Tetragonal CoRh6Pt from first principles

CoRh6Pt was modelled from FeRh6Pt (P4/mmm) by replacing Fe by Co.

Method
r2SCAN: meta-GGA DFT (our DFT code), gave the structure
HSE06: hybrid DFT (our DFT code), relaxed for itself
PBEsol: plane-wave DFT (our DFT code), relaxed for itself

Computing times, on virtual CPUs of a shared AMD EPYC server
Method | k-points | One run
r2SCAN (our DFT code) | 6×6×6 | 3 min on 2 CPUs
PBEsol (our DFT code) | 6×6×6 | 1.8 min on 1 CPU
r2SCAN-L (VASP) | 6×6×6 | not given
r2SCAN+rVV10 (our DFT code) | 6×6×6 | 65 s on 2 CPUs
HSE06 (our DFT code) | 6×6×6 | 2.6 min on 16 CPUs
PBEsol+DMFT (w2dynamics) | 12×8×8 | not given
One run is the wall time to compute the 16-atom cell from scratch, at fixed geometry with those k-points, plus any analysis of its bands, orbitals and charges, which differs between methods. DMFT's k-points and times are for primitive cells, which can have fewer atoms, and one run covers its bands and all the iterations of its loop.

r2SCAN tends to overstate a metal's moments. HSE06 tends to make a metal's bands too wide and its moments too large, so a GGA is often nearer to measurement. The density of states is a broadened average over interpolated bands, and can be 20% or more from the value at the Fermi level itself. Bulk CoRh6Pt was computed with one antiparallel order, which can lower its symmetry. At its relaxed geometry under PBEsol, the parallel order ends about 20 meV per magnetic atom higher, and no other order was tried. That test may not hold for r2SCAN, which finds much larger moments.

Structure
data_CoRh6Pt
_symmetry_space_group_name_H-M 'P4/mmm'
_symmetry_Int_Tables_number 123
_cell_length_a 5.367
_cell_length_b 5.367
_cell_length_c 3.792
_cell_angle_alpha 90
_cell_angle_beta 90
_cell_angle_gamma 90
loop_
_atom_site_label
_atom_site_fract_x
_atom_site_fract_y
_atom_site_fract_z
Co1 0 0 0
Rh1 0 0.5 0
Rh2 0.2454 0.2454 0.5
Pt1 0.5 0.5 0

Properties
Property | r2SCAN | HSE06 | PBEsol
Formation energy (eV/atom) | 0.010 | −0.069 | 0.021
Volume per atom (Å³) | 13.65 | 13.65 | 13.38
Bulk modulus (GPa) | 266 | n/a | 281
Density of states within 0.4 eV of E_F (states/eV per atom) | 1.28 | 0.84 | 1.42
Shear modulus (GPa) | 140 | n/a | 153
Debye temperature from elasticity (K) | 451 | n/a | 469

It has no band gap in r2SCAN, and the states at the Fermi level are mainly Rh d. It has none in HSE06 either. Dynamical mean-field theory (PBEsol+DMFT in w2dynamics; U = 7.3 eV and J = 0.88 eV on Co d; U = 4.5 eV and J = 0.67 eV on Rh d) describes the paramagnet at 600 K. Such results depend on U and J. The paramagnet is a metal whose quasiparticles are damped, so its mass enhancement is rough. It has a mass enhancement of 1.6 and unscreened d moments of up to 1.1 μB.

Stability
At 0 K, PBEsol finds no imaginary vibration at the zone centre.